Relaxed structures: Ta2W3N5

In Ta2W3N5, one W atom in 12 (site 2 of 2) was replaced by Nb or Hf. All runs used one cell of 40 atoms, in which the atoms and the lattice relaxed.

Nb substituting for W (site 2 of 2) in Ta2W3N5 (P-6m2), 1 in 12, relaxed in PBE (VASP):
{"group": "P-6m2", "cell": {"a": 5.828, "c": 14.45}, "sites": [["N", "1c", "1/3", "2/3", 0], ["N", "2h", "1/3", "2/3", 0.2014], ["N", "2h", "1/3", "2/3", 0.3984], ["N", "3j", 0.3332, 0.1666, 0], ["N", "6n", 0.3337, 0.1669, 0.2015], ["N", "6n", 0.3351, 0.1676, 0.3976], ["Nb", "1b", 0, 0, 0.5], ["Ta", "2g", 0, 0, 0.101], ["Ta", "6n", 0.5, 0.0001, 0.1009], ["W", "2g", 0, 0, 0.3012], ["W", "3k", 0.5004, 0.0007, 0.5], ["W", "6n", 0.0013, 0.5007, 0.3012]]}

Hf substituting for W (site 2 of 2) in Ta2W3N5 (P-6m2), 1 in 12, relaxed in PBE (VASP):
{"group": "P-6m2", "cell": {"a": 5.837, "c": 14.458}, "sites": [["Hf", "1b", 0, 0, 0.5], ["N", "1c", "1/3", "2/3", 0], ["N", "2h", "1/3", "2/3", 0.201], ["N", "2h", "1/3", "2/3", 0.3984], ["N", "3j", 0.3332, 0.1666, 0], ["N", "6n", 0.3343, 0.1672, 0.2015], ["N", "6n", 0.3368, 0.1684, 0.397], ["Ta", "2g", 0, 0, 0.1011], ["Ta", "6n", 0.5001, 0.0003, 0.1007], ["W", "2g", 0, 0, 0.3008], ["W", "3k", 0.0047, 0.5023, 0.5], ["W", "6n", 0.0042, 0.5021, 0.3006]]}
